Relaxed structures from a DFT study of F on Se's site in GeAsSe (Pnna)

They can include metastable forms and reference structures, such as a clean host or a free molecule. Learned potentials proposed many of the starting structures, and made any amorphous part.

A periodic cell (As16FGe16Se15, charge +1), relaxed in r2SCAN+rVV10:
48
Lattice="10.1717 0 0 0 10.1885 0 0 0 11.9088" pbc="T T T"
Se 0.492 8.536 1.329
Se 7.252 1.528 1.357
Se 2.181 1.631 1.369
Se 5.512 8.535 1.357
As 9.753 4.139 1.498
As 8.017 5.901 1.504
As 2.991 5.97 1.518
As 4.699 4.197 1.597
Ge 1.298 0.014 2.837
Ge 9.111 7.63 2.818
Ge 6.384 10.132 2.867
Ge 8.664 2.509 2.996
Ge 1.262 5.043 3.003
Ge 4.054 7.629 3.008
Ge 3.566 2.585 3.065
Ge 6.357 5.093 3.188
F 0.312 6.478 3.882
As 9.784 0.849 4.436
As 2.928 9.282 4.439
As 4.667 0.846 4.483
As 8.116 9.203 4.47
Se 7.309 3.521 4.667
Se 2.091 3.629 4.691
Se 5.457 6.681 4.68
Se 2.842 6.683 7.222
Se 7.995 6.676 7.244
Se 4.717 3.511 7.277
Se 9.793 3.5 7.301
As 2.162 0.935 7.531
As 7.26 0.927 7.522
As 0.424 9.356 7.505
As 5.512 9.351 7.508
Ge 3.787 5.126 8.726
Ge 8.882 5.109 8.763
Ge 1.495 7.668 8.919
Ge 6.596 7.658 8.909
Ge 1.045 2.576 8.982
Ge 6.125 2.57 8.962
Ge 3.827 0.023 9.113
Ge 8.915 0.018 9.116
As 0.376 6.011 10.341
As 5.453 6.013 10.323
As 2.126 4.29 10.371
As 7.192 4.278 10.372
Se 4.712 1.612 10.619
Se 9.796 1.604 10.629
Se 2.932 8.595 10.581
Se 8.006 8.597 10.584

A periodic cell (As16FGe16Se15, charge -1), relaxed in r2SCAN+rVV10:
48
Lattice="10.1717 0 0 0 10.1885 0 0 0 11.9088" pbc="T T T"
Se 7.246 1.458 1.305
Se 5.349 8.57 1.261
Se 2.186 1.554 1.391
Se 0.529 8.474 1.418
As 9.768 4.018 1.476
As 4.66 4.17 1.532
As 2.913 5.884 1.52
As 8.178 5.845 1.554
Ge 6.393 10.029 2.794
Ge 3.982 7.585 2.941
Ge 1.304 10.148 2.893
Ge 8.664 2.416 2.954
Ge 3.567 2.576 3.049
Ge 6.392 5.046 3.054
Ge 1.059 5.209 3.096
Ge 9.585 7.309 3.197
As 8.064 9.059 4.339
As 9.692 0.735 4.419
As 4.734 0.834 4.401
Se 5.496 6.654 4.547
As 2.997 9.28 4.463
Se 7.276 3.475 4.59
Se 2.134 3.652 4.626
F 0.467 7.749 4.665
Se 4.702 3.517 7.248
Se 2.823 6.668 7.217
Se 9.798 3.539 7.263
Se 8.006 6.688 7.26
As 2.138 0.925 7.491
As 7.23 0.913 7.468
As 5.492 9.331 7.475
As 0.395 9.351 7.481
Ge 3.782 5.122 8.723
Ge 8.88 5.104 8.774
Ge 1.034 2.58 8.943
Ge 6.115 2.565 8.925
Ge 1.472 7.668 8.91
Ge 6.587 7.665 8.912
Ge 3.806 0.017 9.078
Ge 8.886 0.021 9.084
As 5.45 6.012 10.325
As 2.114 4.277 10.365
As 7.176 4.265 10.372
As 0.372 6.009 10.356
Se 4.692 1.608 10.585
Se 9.753 1.631 10.581
Se 2.905 8.608 10.566
Se 7.986 8.621 10.588

A periodic cell (As16FGe16Se15, atomic moments summing to 0.6 μB), relaxed in r2SCAN+rVV10:
48
Lattice="10.1717 0 0 0 10.1885 0 0 0 11.9088" pbc="T T T"
Se 2.164 1.496 1.302
Se 7.356 1.595 1.314
Se 5.569 8.602 1.286
As 3.061 5.885 1.47
As 7.992 5.912 1.524
Se 0.465 8.357 1.507
As 4.737 4.122 1.555
As 9.838 4.278 1.61
Ge 6.384 0.041 2.799
Ge 1.302 10.123 2.848
Ge 4.118 7.604 2.885
Ge 3.524 2.528 2.973
Ge 8.76 2.561 2.989
Ge 8.942 7.621 2.995
Ge 6.366 5.013 3.162
Ge 1.313 5.291 3.177
F 9.809 6.715 4.343
As 4.651 0.84 4.395
As 9.803 0.854 4.422
As 2.987 9.211 4.385
As 8.001 9.339 4.458
Se 2.107 3.519 4.603
Se 5.46 6.641 4.61
Se 7.317 3.466 4.661
Se 2.874 6.688 7.234
Se 8.01 6.687 7.229
Se 4.712 3.498 7.27
Se 9.835 3.521 7.265
As 2.194 0.922 7.526
As 7.248 0.917 7.505
As 0.447 9.35 7.487
As 5.508 9.333 7.507
Ge 3.805 5.118 8.733
Ge 8.902 5.109 8.736
Ge 6.137 2.572 8.949
Ge 1.507 7.666 8.923
Ge 6.62 7.653 8.904
Ge 1.069 2.581 8.953
Ge 3.842 0.013 9.131
Ge 8.927 0.023 9.083
As 0.38 6.005 10.336
As 5.487 6.001 10.32
As 2.134 4.287 10.37
As 7.225 4.264 10.358
Se 4.744 1.606 10.626
Se 9.801 1.62 10.59
Se 2.923 8.597 10.6
Se 8.042 8.604 10.567

A periodic cell (As16FGe16Se15, charge -1), relaxed in r2SCAN+rVV10:
48
Lattice="10.1717 0 0 0 10.1885 0 0 0 11.9088" pbc="T T T"
Se 5.592 8.652 1.226
Se 2.117 1.452 1.279
Se 7.429 1.627 1.312
As 4.72 4.096 1.484
As 3.039 5.848 1.472
As 8.031 5.853 1.496
Se 0.404 8.318 1.565
As 9.973 4.354 1.724
Ge 6.382 0.091 2.762
Ge 4.136 7.59 2.787
Ge 3.508 2.516 2.922
Ge 1.275 10.097 2.854
Ge 8.826 2.621 2.997
Ge 8.8 7.625 3.01
Ge 6.354 4.984 3.088
Ge 1.363 5.549 3.449
As 4.656 0.863 4.35
As 3.024 9.198 4.316
As 9.818 0.881 4.434
As 7.978 9.42 4.433
Se 5.481 6.647 4.53
F 9.335 6.673 4.461
Se 2.199 3.515 4.583
Se 7.281 3.455 4.623
Se 9.839 3.55 7.214
Se 2.862 6.662 7.22
Se 7.998 6.692 7.233
Se 4.711 3.487 7.27
As 0.449 9.333 7.449
As 2.196 0.91 7.485
As 7.226 0.913 7.492
As 5.493 9.322 7.496
Ge 3.807 5.112 8.735
Ge 8.899 5.102 8.725
Ge 1.071 2.59 8.894
Ge 1.499 7.654 8.906
Ge 6.619 7.659 8.911
Ge 8.933 0.024 9.045
Ge 6.128 2.565 8.954
Ge 3.827 0.013 9.118
As 0.381 5.993 10.33
As 5.48 6.009 10.33
As 2.128 4.267 10.361
As 7.217 4.269 10.352
Se 9.802 1.639 10.538
Se 4.717 1.607 10.623
Se 2.916 8.587 10.583
Se 8.063 8.621 10.555

A periodic cell (As32FGe32Se31, charge +1), relaxed in r2SCAN+rVV10:
96
Lattice="10.1717 10.1885 0 10.1717 -10.1885 0 10.1717 0 -11.9088" pbc="T T T"
Se 15.648 -1.61 -10.558
Se 20.798 -1.638 -10.598
Se 25.81 -1.61 -10.601
Se 17.469 1.521 -10.55
Se 22.537 1.582 -10.595
Se 27.594 1.569 -10.597
Se 20.726 8.589 -10.594
Se 12.345 1.628 -10.536
As 14.863 -5.989 -10.351
As 19.91 -6.033 -10.437
As 18.163 -4.27 -10.415
As 23.345 -4.201 -10.41
As 13.124 -4.236 -10.342
As 14.877 4.199 -10.323
As 19.964 4.196 -10.335
As 18.22 5.944 -10.346
Ge 19.264 -2.548 -9.097
Ge 11.45 -0.014 -9.092
Ge 21.646 0.011 -9.09
Ge 26.707 -0.023 -9.1
Ge 16.55 -0.039 -9.041
Ge 18.841 -7.676 -8.942
Ge 21.612 -5.137 -8.939
Ge 14.212 -2.561 -8.908
Ge 24.413 -2.55 -8.919
Ge 18.857 2.535 -8.905
Ge 23.939 2.535 -8.917
Ge 13.734 2.591 -8.856
Ge 19.311 7.633 -8.928
Ge 16.513 -5.104 -8.745
Ge 16.55 5.095 -8.731
Ge 21.623 5.089 -8.733
F 20.679 -3.69 -8.067
As 8.036 -0.887 -7.492
As 13.123 -0.876 -7.482
As 23.304 -0.881 -7.497
As 9.775 0.865 -7.502
As 19.981 0.862 -7.487
As 25.044 0.864 -7.487
As 18.305 -0.956 -7.446
As 14.856 0.888 -7.44
Se 17.477 -6.667 -7.272
Se 10.552 -3.493 -7.254
Se 15.655 -3.491 -7.253
Se 22.533 3.492 -7.253
Se 17.444 3.494 -7.246
Se 12.266 3.654 -7.239
Se 15.632 6.685 -7.242
Se 7.986 -3.492 -4.656
Se 13.068 -3.503 -4.655
Se 14.878 3.51 -4.667
Se 13.019 6.693 -4.662
Se 14.889 -6.698 -4.645
Se 18.177 -3.517 -4.645
Se 9.785 3.487 -4.625
Se 19.972 3.497 -4.646
As 5.477 -0.859 -4.395
As 10.561 -0.863 -4.404
As 15.655 -0.872 -4.41
As 20.742 -0.864 -4.385
As 7.226 0.883 -4.399
As 12.305 0.884 -4.406
As 17.4 0.876 -4.413
As 22.486 0.88 -4.385
Ge 8.889 -5.087 -3.173
Ge 13.981 -5.093 -3.171
Ge 13.956 5.106 -3.187
Ge 8.892 5.09 -3.137
Ge 11.211 -7.631 -2.97
Ge 6.578 -2.536 -2.989
Ge 11.665 -2.536 -2.992
Ge 16.76 -2.542 -2.993
Ge 6.128 2.554 -2.967
Ge 11.215 2.551 -2.962
Ge 16.291 2.558 -2.997
Ge 11.655 7.651 -2.962
Ge 3.815 0.011 -2.78
Ge 8.897 0.01 -2.793
Ge 13.984 0.009 -2.811
Ge 19.067 0.013 -2.795
As 12.307 -5.946 -1.56
As 10.557 -4.205 -1.575
As 15.644 -4.203 -1.572
As 12.313 4.236 -1.551
As 17.377 4.246 -1.573
As 15.626 5.988 -1.584
As 7.211 4.234 -1.537
As 10.559 5.975 -1.542
Se 9.791 -8.578 -1.305
Se 2.912 -1.592 -1.305
Se 7.986 -1.59 -1.317
Se 13.08 -1.586 -1.328
Se 18.155 -1.583 -1.318
Se 4.716 1.61 -1.294
Se 9.806 1.594 -1.293
Se 14.893 1.601 -1.322

A periodic cell (As32FGe32Se31, charge -1), relaxed in r2SCAN+rVV10:
96
Lattice="10.1717 10.1885 0 10.1717 -10.1885 0 10.1717 0 -11.9088" pbc="T T T"
Se 25.768 -1.664 -10.587
Se 15.6 -1.632 -10.613
Se 12.369 1.535 -10.575
Se 17.465 1.497 -10.579
Se 22.54 1.544 -10.566
Se 27.619 1.499 -10.618
Se 20.724 8.52 -10.594
As 19.919 -6.06 -10.46
Se 20.816 -1.69 -10.477
As 14.881 -6.01 -10.372
As 23.293 5.91 -10.364
As 18.307 -4.253 -10.301
As 23.247 -4.245 -10.349
As 19.95 4.129 -10.331
As 14.807 4.197 -10.326
As 18.215 5.887 -10.349
Ge 11.47 -0.069 -9.107
Ge 16.584 -0.116 -9.084
Ge 26.719 -0.078 -9.125
Ge 18.867 -7.694 -8.987
Ge 21.645 -0.023 -9.033
Ge 14.215 -2.595 -8.94
Ge 24.341 -2.582 -8.909
Ge 18.841 2.463 -8.898
Ge 23.974 2.513 -8.934
Ge 13.702 2.558 -8.874
Ge 19.303 7.574 -8.929
Ge 16.58 -5.127 -8.8
Ge 21.39 -4.939 -8.78
Ge 21.628 5.032 -8.751
Ge 16.507 5.056 -8.754
Ge 19.732 -2.809 -8.645
As 18.26 -1.033 -7.495
As 8.047 -0.926 -7.512
As 13.138 -0.921 -7.489
As 9.783 0.833 -7.542
As 14.875 0.836 -7.508
As 19.919 0.792 -7.461
As 25.101 0.86 -7.516
As 23.349 -0.854 -7.446
Se 17.473 -6.726 -7.307
Se 10.545 -3.563 -7.262
Se 15.649 -3.549 -7.295
Se 17.415 3.461 -7.267
Se 22.576 3.474 -7.256
Se 12.229 3.603 -7.314
Se 15.635 6.674 -7.266
F 20.862 -2.326 -7.238
Se 18.196 -3.522 -4.66
Se 14.852 3.493 -4.678
Se 12.991 6.672 -4.68
Se 14.888 -6.7 -4.643
Se 7.982 -3.512 -4.634
Se 13.054 -3.53 -4.646
Se 9.778 3.477 -4.64
Se 19.965 3.498 -4.637
As 5.471 -0.881 -4.39
As 10.552 -0.891 -4.406
As 15.649 -0.887 -4.444
As 20.708 -0.872 -4.395
As 7.221 0.862 -4.396
As 12.298 0.855 -4.429
As 17.384 0.871 -4.43
As 22.458 0.862 -4.389
Ge 13.975 -5.107 -3.153
Ge 13.953 5.104 -3.201
Ge 8.883 -5.103 -3.139
Ge 8.891 5.077 -3.147
Ge 11.204 -7.639 -2.962
Ge 11.66 -2.554 -2.978
Ge 6.579 -2.544 -2.969
Ge 16.761 -2.549 -3.017
Ge 6.123 2.54 -2.971
Ge 11.22 2.536 -2.989
Ge 16.281 2.556 -3.01
Ge 11.635 7.642 -2.979
Ge 3.798 0.001 -2.792
Ge 8.897 -0.007 -2.791
Ge 13.984 -0.01 -2.831
Ge 19.051 0.02 -2.8
As 15.651 -4.202 -1.573
As 12.309 4.222 -1.566
As 15.615 5.978 -1.578
As 12.304 -5.962 -1.536
As 10.558 -4.214 -1.542
As 7.208 4.224 -1.545
As 17.357 4.226 -1.549
As 10.555 5.96 -1.545
Se 9.765 -8.57 -1.304
Se 2.898 -1.607 -1.32
Se 7.988 -1.593 -1.299
Se 13.079 -1.59 -1.329
Se 18.135 -1.583 -1.328
Se 4.707 1.597 -1.302
Se 9.816 1.586 -1.308
Se 14.867 1.598 -1.343

A periodic cell (As32FGe32Se31, atomic moments summing to 0.6 μB), relaxed in r2SCAN+rVV10:
96
Lattice="10.1717 10.1885 0 10.1717 -10.1885 0 10.1717 0 -11.9088" pbc="T T T"
Se 15.637 -1.618 -10.571
Se 25.861 -1.588 -10.631
Se 17.472 1.541 -10.595
Se 22.49 1.508 -10.588
Se 12.366 1.574 -10.615
Se 27.65 1.602 -10.596
Se 20.725 8.573 -10.602
As 18.143 -4.258 -10.354
As 23.372 -4.289 -10.422
As 13.108 -4.241 -10.356
Se 20.756 -1.789 -10.426
As 14.922 4.163 -10.359
As 19.961 4.196 -10.355
As 25.002 4.177 -10.361
As 18.222 5.946 -10.37
As 19.977 -5.924 -10.295
Ge 21.616 -0.061 -9.055
Ge 11.458 -0.01 -9.125
Ge 16.502 0.01 -9.088
Ge 26.734 0.002 -9.121
Ge 24.432 -2.575 -9.004
Ge 18.881 -7.629 -8.919
Ge 14.207 -2.571 -8.919
Ge 19.112 -2.55 -8.894
Ge 18.864 2.524 -8.932
Ge 23.901 2.5 -8.943
Ge 13.732 2.562 -8.929
Ge 19.302 7.631 -8.937
Ge 16.562 5.072 -8.759
Ge 16.49 -5.151 -8.743
Ge 21.651 -4.942 -8.727
Ge 21.614 5.083 -8.745
F 20.006 -3.375 -7.541
As 8.053 -0.868 -7.508
As 13.11 -0.886 -7.502
As 23.339 -0.927 -7.526
As 9.806 0.873 -7.514
As 14.831 0.884 -7.499
As 19.946 0.858 -7.484
As 25.043 0.853 -7.512
As 18.152 -0.838 -7.446
Se 17.441 -6.709 -7.251
Se 10.537 -3.507 -7.262
Se 15.608 -3.542 -7.254
Se 12.304 3.525 -7.293
Se 17.456 3.482 -7.265
Se 22.51 3.474 -7.269
Se 15.642 6.679 -7.297
Se 18.177 -3.505 -4.67
Se 9.791 3.486 -4.657
Se 14.868 3.49 -4.665
Se 13.022 6.677 -4.682
Se 14.871 -6.698 -4.646
Se 7.98 -3.508 -4.643
Se 13.055 -3.508 -4.636
Se 19.973 3.501 -4.648
As 5.472 -0.876 -4.403
As 10.557 -0.881 -4.396
As 15.632 -0.876 -4.398
As 20.731 -0.866 -4.417
As 7.219 0.869 -4.403
As 12.303 0.866 -4.406
As 17.373 0.878 -4.409
As 22.481 0.873 -4.408
Ge 8.888 -5.099 -3.157
Ge 13.976 -5.096 -3.156
Ge 8.892 5.092 -3.174
Ge 13.958 5.1 -3.195
Ge 11.218 -7.637 -2.983
Ge 11.65 -2.552 -2.967
Ge 16.761 -2.552 -3.007
Ge 6.577 -2.541 -2.978
Ge 11.21 2.549 -2.986
Ge 6.125 2.552 -2.981
Ge 16.28 2.558 -2.984
Ge 11.651 7.648 -2.995
Ge 3.809 0.009 -2.801
Ge 8.891 0.001 -2.796
Ge 13.967 0 -2.787
Ge 19.061 0.012 -2.817
As 15.654 -4.206 -1.571
As 7.221 4.233 -1.562
As 12.302 4.234 -1.568
As 17.375 4.234 -1.555
As 10.553 5.977 -1.569
As 15.623 5.978 -1.58
As 12.304 -5.962 -1.547
As 10.55 -4.224 -1.545
Se 9.791 -8.581 -1.325
Se 2.897 -1.593 -1.33
Se 7.991 -1.595 -1.31
Se 13.064 -1.601 -1.304
Se 18.162 -1.59 -1.338
Se 4.714 1.605 -1.31
Se 9.793 1.606 -1.316
Se 14.872 1.609 -1.311

A periodic cell (As16FGe16Se15, charge +1), relaxed in r2SCAN+rVV10:
48
Lattice="10.1717 0 0 0 10.1885 0 0 0 11.9088" pbc="T T T"
Se 0.483 8.781 1.248
As 3.048 5.743 1.344
Se 7.131 1.412 1.369
As 9.52 4.085 1.401
Se 5.403 8.427 1.352
Se 2.142 1.979 1.512
As 8.045 6.046 1.533
As 4.883 4.146 1.606
Ge 1.426 4.375 2.603
Ge 9.322 7.658 2.841
Ge 1.22 0.18 2.857
Ge 6.374 9.951 2.877
Ge 8.483 2.499 2.98
Ge 3.866 7.512 2.951
Ge 3.823 2.586 3.224
Ge 6.397 5.239 3.202
F 0.377 6.64 3.746
As 2.817 9.264 4.376
As 4.699 0.664 4.523
As 9.677 0.922 4.455
As 8.157 9.143 4.456
Se 2.224 3.648 4.707
Se 7.232 3.589 4.674
Se 5.301 6.697 4.687
Se 2.789 6.705 7.216
Se 7.921 6.7 7.237
Se 4.673 3.533 7.292
Se 9.732 3.542 7.274
As 2.106 0.957 7.497
As 7.212 0.964 7.521
As 0.36 9.385 7.488
As 5.471 9.384 7.504
Ge 3.739 5.16 8.725
Ge 8.821 5.139 8.752
Ge 0.99 2.606 8.942
Ge 1.44 7.702 8.902
Ge 6.545 7.693 8.914
Ge 6.08 2.593 8.977
Ge 8.868 0.049 9.113
Ge 3.773 0.06 9.085
As 2.06 4.316 10.346
As 0.318 6.047 10.328
As 5.404 6.043 10.322
As 7.141 4.306 10.379
Se 2.895 8.624 10.549
Se 4.655 1.628 10.618
Se 9.774 1.631 10.615
Se 7.978 8.613 10.579

A periodic cell (As16FGe16Se15, charge -1), relaxed in r2SCAN+rVV10:
48
Lattice="10.1717 0 0 0 10.1885 0 0 0 11.9088" pbc="T T T"
Se 5.598 8.641 1.237
Se 2.139 1.457 1.281
Se 7.431 1.609 1.322
As 4.749 4.074 1.502
As 3.072 5.825 1.455
As 8.034 5.858 1.509
Se 0.387 8.342 1.526
As 9.966 4.346 1.701
Ge 6.39 0.077 2.778
Ge 4.146 7.569 2.79
Ge 1.283 10.088 2.837
Ge 3.528 2.499 2.94
Ge 8.834 2.613 2.995
Ge 8.829 7.625 3.014
Ge 6.371 4.98 3.104
Ge 1.393 5.54 3.414
As 3.021 9.181 4.308
As 4.662 0.84 4.371
As 9.832 0.873 4.426
As 7.993 9.412 4.441
Se 5.483 6.635 4.545
F 9.399 6.718 4.474
Se 2.225 3.531 4.585
Se 7.309 3.459 4.639
Se 9.84 3.552 7.231
Se 2.836 6.659 7.215
Se 8.002 6.694 7.232
Se 4.714 3.5 7.268
As 2.194 0.917 7.495
As 7.235 0.932 7.499
As 0.442 9.345 7.46
As 5.507 9.338 7.492
Ge 3.801 5.123 8.73
Ge 8.899 5.111 8.738
Ge 1.072 2.597 8.913
Ge 1.496 7.663 8.911
Ge 6.623 7.67 8.905
Ge 6.128 2.582 8.959
Ge 3.836 0.02 9.117
Ge 8.931 0.038 9.062
As 0.38 6.007 10.345
As 5.472 6.028 10.321
As 2.131 4.285 10.368
As 7.207 4.289 10.361
Se 4.718 1.617 10.622
Se 9.802 1.646 10.559
Se 2.92 8.596 10.583
Se 8.058 8.624 10.56

A periodic cell (As16FGe16Se15, charge -1), relaxed in r2SCAN+rVV10:
48
Lattice="10.1717 0 0 0 10.1885 0 0 0 11.9088" pbc="T T T"
Se 5.465 8.574 1.195
Se 2.134 1.532 1.329
Se 7.306 1.517 1.27
As 3.018 5.816 1.42
Se 0.455 8.433 1.433
As 4.73 4.088 1.485
As 9.867 4.051 1.479
As 8.169 5.828 1.569
Ge 6.359 10.124 2.732
Ge 4.056 7.546 2.811
Ge 1.291 10.123 2.846
Ge 8.742 2.456 2.929
Ge 3.552 2.53 2.988
Ge 6.395 4.984 3.061
Ge 1.173 5.314 3.109
Ge 9.236 7.468 3.12
As 7.969 9.21 4.344
As 4.674 0.785 4.358
As 9.732 0.765 4.404
As 2.985 9.179 4.351
Se 5.491 6.631 4.502
Se 7.311 3.429 4.585
Se 2.187 3.619 4.569
F 10.047 7.215 4.736
Se 9.805 3.526 7.247
Se 2.833 6.641 7.211
Se 7.997 6.677 7.238
Se 4.711 3.494 7.262
As 2.159 0.912 7.486
As 7.22 0.91 7.487
As 0.424 9.333 7.465
As 5.485 9.323 7.471
Ge 3.785 5.103 8.73
Ge 8.879 5.094 8.751
Ge 1.038 2.569 8.928
Ge 1.482 7.643 8.903
Ge 6.591 7.652 8.893
Ge 6.115 2.558 8.955
Ge 3.808 0 9.089
Ge 8.902 0.003 9.062
As 0.368 5.99 10.344
As 5.459 6.006 10.317
As 2.113 4.26 10.367
As 7.192 4.265 10.376
Se 4.696 1.582 10.606
Se 9.762 1.612 10.564
Se 2.904 8.585 10.57
Se 8.011 8.599 10.562

A periodic cell (As16FGe16Se15, charge -1), relaxed in r2SCAN+rVV10:
48
Lattice="10.1717 0 0 0 10.1885 0 0 0 11.9088" pbc="T T T"
Se 2.174 1.512 1.337
Se 7.269 1.534 1.336
Se 5.434 8.596 1.329
Se 0.421 8.466 1.41
As 8.01 5.849 1.498
As 4.56 4.236 1.579
As 9.767 4.208 1.621
As 2.854 6.004 1.596
Ge 6.409 10.119 2.847
Ge 1.272 10.132 2.853
Ge 8.676 2.51 2.986
Ge 3.466 2.598 3.022
Ge 4.008 7.657 2.989
Ge 6.311 5.058 3.106
Ge 9.328 7.25 3.102
Ge 1.133 5.479 3.337
As 9.73 0.801 4.416
As 4.681 0.919 4.411
As 8.091 9.146 4.405
As 2.98 9.334 4.462
Se 7.231 3.491 4.623
Se 2.018 3.589 4.63
F 1.688 6.737 4.595
Se 5.446 6.665 4.614
Se 4.632 3.511 7.29
Se 9.8 3.541 7.264
Se 2.877 6.69 7.333
Se 7.95 6.663 7.253
As 2.132 0.925 7.524
As 7.184 0.887 7.459
As 0.404 9.335 7.492
As 5.447 9.302 7.511
Ge 3.772 5.103 8.819
Ge 8.861 5.099 8.765
Ge 6.094 2.552 8.911
Ge 6.561 7.635 8.936
Ge 1.017 2.584 8.961
Ge 1.463 7.675 8.97
Ge 3.786 0.014 9.127
Ge 8.861 0.017 9.061
As 7.185 4.214 10.358
As 2.069 4.268 10.422
As 0.327 6.003 10.375
As 5.47 5.975 10.39
Se 4.699 1.613 10.603
Se 9.72 1.622 10.573
Se 7.99 8.612 10.575
Se 2.847 8.658 10.642

A periodic cell (As16FGe16Se15, atomic moments summing to 0.6 μB), relaxed in r2SCAN+rVV10:
48
Lattice="10.1717 0 0 0 10.1885 0 0 0 11.9088" pbc="T T T"
Se 2.216 1.535 1.354
Se 7.223 1.603 1.357
As 7.976 5.786 1.394
Se 0.708 8.314 1.38
Se 5.434 8.65 1.383
As 4.684 4.164 1.622
As 9.832 4.205 1.57
As 2.987 5.952 1.602
Ge 8.572 8.122 1.994
Ge 1.311 10.099 2.815
Ge 6.321 0.062 2.917
Ge 8.712 2.525 2.974
Ge 4.063 7.628 3.045
Ge 3.527 2.556 3.054
Ge 1.263 5.142 3.157
Ge 6.385 5.078 3.16
F 0.593 6.411 4.209
As 8.099 9.133 4.243
As 9.755 0.764 4.353
As 4.614 0.888 4.509
As 2.93 9.265 4.482
Se 2.084 3.543 4.683
Se 7.344 3.517 4.656
Se 5.493 6.661 4.672
Se 4.699 3.491 7.224
Se 2.865 6.663 7.219
Se 8.042 6.68 7.234
Se 9.842 3.495 7.275
As 7.278 0.875 7.449
As 2.166 0.907 7.516
As 0.435 9.322 7.496
As 5.525 9.303 7.462
Ge 3.807 5.095 8.713
Ge 8.921 5.094 8.742
Ge 6.152 2.547 8.863
Ge 1.52 7.647 8.921
Ge 6.611 7.628 8.889
Ge 1.069 2.559 8.971
Ge 8.92 0.012 9.087
Ge 3.856 10.182 9.07
As 7.223 4.213 10.314
As 0.403 5.983 10.344
As 5.494 5.958 10.302
As 2.155 4.261 10.375
Se 4.763 1.591 10.551
Se 9.792 1.602 10.605
Se 2.971 8.584 10.559
Se 7.993 8.61 10.572

A periodic cell (As16FGe16Se15, atomic moments summing to 0.6 μB), relaxed in r2SCAN+rVV10:
48
Lattice="10.1717 0 0 0 10.1885 0 0 0 11.9088" pbc="T T T"
Se 2.156 1.548 1.289
Se 7.271 1.612 1.329
Se 5.512 8.583 1.285
Se 0.376 8.462 1.441
As 4.742 4.149 1.532
As 3.029 5.909 1.452
As 9.765 4.258 1.588
As 8.012 5.99 1.585
Ge 1.254 10.168 2.809
Ge 6.388 10.176 2.8
Ge 3.593 2.491 2.94
Ge 4.049 7.63 2.906
Ge 8.681 2.564 2.998
Ge 1.395 5.048 3.066
Ge 6.344 5.077 3.155
Ge 9.139 7.544 3.164
F 0.963 6.408 4.186
As 4.658 0.817 4.394
As 9.774 0.89 4.417
As 2.93 9.258 4.372
As 8.003 9.368 4.471
Se 2.224 3.504 4.623
Se 5.404 6.674 4.616
Se 7.265 3.513 4.661
Se 2.885 6.702 7.233
Se 7.983 6.686 7.228
Se 4.736 3.519 7.289
Se 9.805 3.51 7.26
As 2.184 0.933 7.508
As 7.254 0.944 7.518
As 0.431 9.365 7.481
As 5.513 9.365 7.522
Ge 3.807 5.135 8.738
Ge 8.895 5.115 8.733
Ge 1.057 2.583 8.942
Ge 1.5 7.677 8.907
Ge 6.61 7.67 8.916
Ge 6.138 2.576 8.977
Ge 3.823 0.028 9.126
Ge 8.922 0.029 9.097
As 0.384 6.011 10.321
As 5.485 6.011 10.333
As 2.128 4.284 10.356
As 7.229 4.28 10.372
Se 4.703 1.629 10.627
Se 9.804 1.627 10.598
Se 2.895 8.618 10.594
Se 8.035 8.608 10.579

A periodic cell (As16FGe16Se15, charge +1), relaxed in HSE06:
48
Lattice="10.1717 0 0 0 10.1885 0 0 0 11.9088" pbc="T T T"
Se 0.508 8.526 1.338
Se 7.238 1.531 1.375
Se 2.163 1.643 1.39
Se 5.527 8.533 1.363
As 9.743 4.129 1.515
As 8.019 5.885 1.518
As 3.003 5.962 1.541
As 4.695 4.191 1.62
Ge 1.304 0.007 2.835
Ge 9.123 7.62 2.81
Ge 6.382 10.126 2.87
Ge 8.654 2.499 3.003
Ge 1.265 5.029 3.003
Ge 4.083 7.621 3.006
Ge 3.558 2.576 3.073
Ge 6.361 5.086 3.194
F 0.328 6.475 3.859
As 9.785 0.836 4.419
As 8.125 9.201 4.445
As 2.951 9.284 4.412
As 4.673 0.844 4.476
Se 7.297 3.507 4.66
Se 2.082 3.612 4.682
Se 5.476 6.68 4.677
Se 2.852 6.695 7.24
Se 4.704 3.506 7.284
Se 9.784 3.496 7.312
Se 8.004 6.696 7.262
As 2.152 0.932 7.55
As 7.245 0.928 7.543
As 0.417 9.37 7.525
As 5.504 9.366 7.517
Ge 3.784 5.126 8.721
Ge 8.881 5.115 8.758
Ge 1.497 7.675 8.917
Ge 6.599 7.676 8.905
Ge 1.032 2.577 8.982
Ge 6.11 2.58 8.96
Ge 3.825 0.033 9.116
Ge 8.909 0.032 9.122
As 2.116 4.296 10.348
As 7.182 4.291 10.348
As 0.376 6.013 10.324
As 5.455 6.022 10.296
Se 4.703 1.625 10.61
Se 9.789 1.616 10.626
Se 2.946 8.588 10.559
Se 8.019 8.595 10.567

A periodic cell (As16FGe16Se15, net moment 1 μB), relaxed in HSE06:
48
Lattice="10.1717 0 0 0 10.1885 0 0 0 11.9088" pbc="T T T"
Se 2.151 1.499 1.317
Se 7.33 1.601 1.338
Se 5.58 8.589 1.294
As 3.073 5.867 1.491
Se 0.479 8.349 1.518
As 4.74 4.107 1.57
As 9.839 4.258 1.622
As 8.008 5.897 1.555
Ge 6.379 0.028 2.8
Ge 1.302 10.119 2.846
Ge 4.133 7.593 2.883
Ge 3.521 2.513 2.976
Ge 8.747 2.551 2.994
Ge 8.965 7.615 3.002
Ge 6.364 5.009 3.167
Ge 1.322 5.264 3.175
F 9.825 6.738 4.342
As 4.663 0.84 4.387
As 9.804 0.848 4.412
As 3.009 9.221 4.352
As 8.012 9.345 4.432
Se 2.108 3.502 4.594
Se 7.3 3.45 4.649
Se 5.475 6.647 4.602
Se 2.881 6.699 7.245
Se 8.02 6.704 7.248
Se 4.697 3.493 7.285
Se 9.823 3.515 7.271
As 2.179 0.925 7.54
As 7.239 0.918 7.526
As 0.44 9.365 7.504
As 5.504 9.351 7.52
Ge 3.802 5.124 8.729
Ge 8.902 5.112 8.732
Ge 1.508 7.673 8.915
Ge 6.623 7.668 8.901
Ge 1.052 2.587 8.951
Ge 6.12 2.575 8.951
Ge 3.834 0.023 9.129
Ge 8.924 0.036 9.091
As 2.128 4.292 10.349
As 7.212 4.28 10.331
As 0.386 6.006 10.317
As 5.486 6.013 10.298
Se 4.723 1.62 10.614
Se 9.791 1.636 10.585
Se 2.938 8.588 10.575
Se 8.056 8.598 10.55
